Crystal record: PdAg2Cd (P3m1)

This crystal was derived from PdAg2In (P3m1; itself made from Ag by substitution) by replacing In by Cd.

How was it computed?
The DFT code relaxed the cell in PBEsol, with the DFT code's soft PAW datasets, plane waves to 420 eV, Gaussian smearing of 0.1 eV. A copy was also relaxed with the machine-learned potential SevenNet-0.

Computing times, on virtual CPUs of a shared Intel Xeon (Granite Rapids) server
Method | k-points | One run
PBEsol | 14×14×4 | 53 s on 1 CPU
r2SCAN | 14×14×4 | 47 s on 1 CPU
SevenNet-0 | n/a | under 1 s on 1 CPU
One run is the wall time to compute the 4-atom cell from scratch, at fixed geometry with those k-points, plus any analysis of its bands, orbitals and charges, which differs between methods.

In a related crystal, the resistivity from phonons at 300 K (mean over directions) still moved with denser meshes of phonons and over the Fermi surface. The plasma energy is the unscreened one, from the bands' slopes on the Fermi surface, which was sampled on a fine grid of its own, and not on the k-mesh. It is not the plasmon's energy, which is shifted by transitions between bands. Among metals that have been measured, Drude fits to optical data mostly come within 10% of such values for simple and noble metals. They are up to about 40% lower for transition metals and their compounds, and lower still for strongly correlated ones. The mean over directions is a root mean square. The resistivity is only the part that phonons cause in a perfect, ordered crystal, by the Boltzmann equation with harmonic phonons and no thermal expansion. In tests, half of 39 compounds measured 1.2 to 2 times PBEsol's, in part from their defects. A third measured more, carbides often several times as much, and a few somewhat less. The mean over directions is the inverse of the mean conductivity, and is near a polycrystal's value.

Where are the atoms?
data_PdAg2Cd
_symmetry_space_group_name_H-M 'P3m1'
_symmetry_Int_Tables_number 156
_cell_length_a 2.885
_cell_length_b 2.885
_cell_length_c 9.277
_cell_angle_alpha 90
_cell_angle_beta 90
_cell_angle_gamma 120
loop_
_atom_site_label
_atom_site_fract_x
_atom_site_fract_y
_atom_site_fract_z
Pd1 0.3333 0.6667 0.3753
Ag1 0 0 0.1305
Ag2 0.3333 0.6667 0.8785
Cd1 0 0 0.6156

What is known of its stability?
At 0 K, PBEsol finds no imaginary vibration in a supercell of 72 atoms.

What does the calculation predict?
Formation energy (eV/atom): PBEsol gives −0.081, SevenNet-0 gives −0.085
Volume per atom (Å³): PBEsol gives 16.72, SevenNet-0 gives 18.16
Resistivity from phonons at 300 K (mean over directions), in μΩ cm: PBEsol gives 4.08
Drude plasma energy (mean over directions), in eV: PBEsol gives 6.89

It has no band gap in PBEsol.